Relaxed structures: Ge3N4

One point defect at a time was put into Ge3N4: N vacancy (site 3 of 4); N vacancy (site 4 of 4). The perfect cell has 28 atoms. Its lattice was held, and the atoms relaxed.

A neutral N vacancy (site 4 of 4) in Ge3N4 (P31c), 28-atom cell, spin-polarized, relaxed in PBE (GPAW):
{"group": "P3", "cell": {"a": 8.33, "c": 6.026}, "sites": [["Ge", "3d", 0.0959, 0.8445, 0.1934], ["Ge", "3d", 0.1849, 0.7572, 0.6914], ["Ge", "3d", 0.4131, 0.1663, 0.4918], ["Ge", "3d", 0.4987, 0.0797, 0.9918], ["N", "1a", 0, 0, 0.1321], ["N", "1c", "2/3", "1/3", 0.4942], ["N", "1c", "2/3", "1/3", 0.9959], ["N", "3d", 0.0119, 0.7189, 0.4643], ["N", "3d", 0.0579, 0.6768, 0.9649], ["N", "3d", 0.3453, 0.0145, 0.7411], ["N", "3d", 0.3471, 0.0139, 0.2403]]}
